Relaxed structures: Pb2FeTaO6

A uniaxial stress strained Pb2FeTaO6 along [001]. Positive strain is tensile. Indices refer to the conventional cell of the ordered crystal (Pmm2). On the tetragonal axes of the simpler crystal in which Fe and Ta aren't told apart, [001] is of the type <100>. The atoms and the rest of the lattice relaxed, so that the only stress is the imposed one.

Pb2FeTaO6 (Pmm2), spin-polarized, not the ground state, relaxed in r2SCAN (VASP):
{"group": "Pmm2", "cell": {"a": 3.961, "b": 8.043, "c": 4.131}, "sites": [["Fe", "1c", 0.5, 0, 0.4319], ["O", "1a", 0, 0, 0.5016], ["O", "1b", 0, 0.5, 0.496], ["O", "1c", 0.5, 0, 0.9774], ["O", "1d", 0.5, 0.5, 0.9846], ["O", "2h", 0.5, 0.2563, 0.5026], ["Pb", "2g", 0, 0.2191, 0.8933], ["Ta", "1d", 0.5, 0.5, 0.4361]]}

Pb2FeTaO6 (Pmm2), spin-polarized, not the ground state, relaxed in PBEsol (VASP):
{"group": "Pmm2", "cell": {"a": 3.942, "b": 8.073, "c": 3.96}, "sites": [["Fe", "1c", 0.5, 0, 0.4575], ["O", "1a", 0, 0, 0.4714], ["O", "1b", 0, 0.5, 0.4872], ["O", "1c", 0.5, 0, 0.9645], ["O", "1d", 0.5, 0.5, 0.9712], ["O", "2h", 0.5, 0.2547, 0.482], ["Pb", "2g", 0, 0.2175, 0.924], ["Ta", "1d", 0.5, 0.5, 0.4556]]}

Pb2FeTaO6 (Pmm2), -1% uniaxial strain along [001], spin-polarized, not the ground state, relaxed in r2SCAN (VASP):
{"group": "Pmm2", "cell": {"a": 3.97, "b": 8.064, "c": 4.092}, "sites": [["Fe", "1c", 0.5, 0, 0.4352], ["O", "1a", 0, 0, 0.4984], ["O", "1b", 0, 0.5, 0.4942], ["O", "1c", 0.5, 0, 0.9747], ["O", "1d", 0.5, 0.5, 0.9821], ["O", "2h", 0.5, 0.2564, 0.5007], ["Pb", "2g", 0, 0.2188, 0.8969], ["Ta", "1d", 0.5, 0.5, 0.4398]]}

Pb2FeTaO6 (Pmm2), -1% uniaxial strain along [001], spin-polarized, not the ground state, relaxed in PBEsol (VASP):
{"group": "Pmm2", "cell": {"a": 3.95, "b": 8.097, "c": 3.921}, "sites": [["Fe", "1c", 0.5, 0, 0.4586], ["O", "1a", 0, 0, 0.4697], ["O", "1b", 0, 0.5, 0.4827], ["O", "1c", 0.5, 0, 0.9636], ["O", "1d", 0.5, 0.5, 0.9694], ["O", "2h", 0.5, 0.2549, 0.4786], ["Pb", "2g", 0, 0.2175, 0.9298], ["Ta", "1d", 0.5, 0.5, 0.4589]]}

Pb2FeTaO6 (Pmm2), +1% uniaxial strain along [001], spin-polarized, not the ground state, relaxed in r2SCAN (VASP):
{"group": "Pmm2", "cell": {"a": 3.951, "b": 8.02, "c": 4.174}, "sites": [["Fe", "1c", 0.5, 0, 0.4276], ["O", "1a", 0, 0, 0.5048], ["O", "1b", 0, 0.5, 0.4978], ["O", "1c", 0.5, 0, 0.9801], ["O", "1d", 0.5, 0.5, 0.988], ["O", "2h", 0.5, 0.2562, 0.5047], ["Pb", "2g", 0, 0.2193, 0.8895], ["Ta", "1d", 0.5, 0.5, 0.4331]]}

Pb2FeTaO6 (Pmm2), +1% uniaxial strain along [001], spin-polarized, not the ground state, relaxed in PBEsol (VASP):
{"group": "Pmm2", "cell": {"a": 3.931, "b": 8.076, "c": 4.0}, "sites": [["Fe", "1c", 0.5, 0, 0.4541], ["O", "1a", 0, 0, 0.4728], ["O", "1b", 0, 0.5, 0.494], ["O", "1c", 0.5, 0, 0.966], ["O", "1d", 0.5, 0.5, 0.9746], ["O", "2h", 0.5, 0.2554, 0.4886], ["Pb", "2g", 0, 0.2179, 0.9149], ["Ta", "1d", 0.5, 0.5, 0.451]]}

Pb2FeTaO6 (Pmm2), +2% uniaxial strain along [001], spin-polarized, not the ground state, relaxed in r2SCAN (VASP):
{"group": "Pmm2", "cell": {"a": 3.942, "b": 8.0, "c": 4.216}, "sites": [["Fe", "1c", 0.5, 0, 0.4247], ["O", "1a", 0, 0, 0.5071], ["O", "1b", 0, 0.5, 0.4991], ["O", "1c", 0.5, 0, 0.9827], ["O", "1d", 0.5, 0.5, 0.9907], ["O", "2h", 0.5, 0.2561, 0.5061], ["Pb", "2g", 0, 0.2196, 0.8865], ["Ta", "1d", 0.5, 0.5, 0.4301]]}

Pb2FeTaO6 (Pmm2), +2% uniaxial strain along [001], spin-polarized, not the ground state, relaxed in PBEsol (VASP):
{"group": "Pmm2", "cell": {"a": 3.922, "b": 8.065, "c": 4.04}, "sites": [["Fe", "1c", 0.5, 0, 0.45], ["O", "1a", 0, 0, 0.4735], ["O", "1b", 0, 0.5, 0.4983], ["O", "1c", 0.5, 0, 0.9677], ["O", "1d", 0.5, 0.5, 0.9778], ["O", "2h", 0.5, 0.2557, 0.494], ["Pb", "2g", 0, 0.2181, 0.9087], ["Ta", "1d", 0.5, 0.5, 0.447]]}

Pb2FeTaO6 (Pmm2), +2% uniaxial strain along [001], other dimensions held, spin-polarized, not the ground state, relaxed in r2SCAN (VASP):
{"group": "Pmm2", "cell": {"a": 3.961, "b": 8.042, "c": 4.216}, "sites": [["Fe", "1c", 0.5, 0, 0.4246], ["O", "1a", 0, 0, 0.507], ["O", "1b", 0, 0.5, 0.4987], ["O", "1c", 0.5, 0, 0.9831], ["O", "1d", 0.5, 0.5, 0.9923], ["O", "2h", 0.5, 0.2567, 0.5068], ["Pb", "2g", 0, 0.2194, 0.8844], ["Ta", "1d", 0.5, 0.5, 0.4315]]}

Pb2FeTaO6 (Pmm2), +2% uniaxial strain along [001], other dimensions held, spin-polarized, not the ground state, relaxed in PBEsol (VASP):
{"group": "Pmm2", "cell": {"a": 3.942, "b": 8.075, "c": 4.04}, "sites": [["Fe", "1c", 0.5, 0, 0.4496], ["O", "1a", 0, 0, 0.4744], ["O", "1b", 0, 0.5, 0.4965], ["O", "1c", 0.5, 0, 0.9684], ["O", "1d", 0.5, 0.5, 0.9785], ["O", "2h", 0.5, 0.2559, 0.4958], ["Pb", "2g", 0, 0.2181, 0.9065], ["Ta", "1d", 0.5, 0.5, 0.4477]]}
